CoCd2Ga2 (I41/amd)

The starting structure is that of Li2CuSn2 (I41/amd), with Cu replaced by Co, Li replaced by Cd, and Sn replaced by Ga.

VASP relaxed the atoms and the lattice in PBE, with PBE PAW potentials (Co, Ga_d, Cd), a 520 eV cutoff, Gaussian smearing of 0.1 eV and 6×6×6 k-points along the computed cell's own vectors. The spins are collinear and spin–orbit coupling is left out, so no moment has an orbital part. An atom's moment is the part within a sphere round it, so the atoms' moments needn't add up to the cell's.

Computing times, on virtual CPUs of a shared Intel Xeon server
Method | k-points | Work | Runs | Total CPU time
PBE (VASP) | 6×6×6 | 1 cell of 10 atoms, relaxed | 7 | 6.4 h
A total includes any relaxation, mostly from another method's geometry, and further runs for band edges, spin states, other properties or references, whose cells and meshes can differ.

A machine-learned potential finds that the relaxed structure, once disturbed, distorts and gains about 27 meV per atom or more. The PBE formation energy is against the pure elements, each relaxed by the same method, and has no fitted corrections. In a test on known compounds, such values lay typically 0.05 eV per atom from measured enthalpies, and over 0.18 in one case of ten.

Property | Method and value
Net spin moment of the 10-atom cell | PBE gives 0.00 μB
Formation energy | PBE gives 0.053 eV/atom
Volume | PBE gives 18.68 Å³ per atom

In PBE the state given has no atom with a moment of 0.1 μB or more, and no gap or one of under 0.1 eV. Its spins started with sizes of 2.5 μB on Co. The crystal was first relaxed from a start with parallel spins, and two other patterns of signs were then tried at that geometry. Both ended with much the same moments as the first. An order that wasn't tried may lie lower. The relaxation kept the symmetry of the atoms and their starting spins. Any distortions of under 0.02 Å were then averaged out.

As the formation energy is positive, the crystal is unstable against its elements in this method.

The crystal is tetragonal (I41/amd). Its 10-atom cell in fractional coordinates:
a, b, c = 4.309, 4.309, 10.51 Å; α, β, γ = 101.83°, 78.17°, 90°
Co 0.75 0.75 0.5
Co 0 0 0
Ga 0.3088 0.6912 0.3823
Ga 0.0588 0.4412 0.8823
Ga 0.4412 0.0588 0.1177
Ga 0.6912 0.3088 0.6177
Cd 0.829 0.171 0.3421
Cd 0.579 0.921 0.8421
Cd 0.921 0.579 0.1579
Cd 0.171 0.829 0.6579

Spin moments in μB, in the same order of atoms:
PBE: 0.00 0.00 0.00 0.00 0.00 0.00 0.00 0.00 0.00 0.00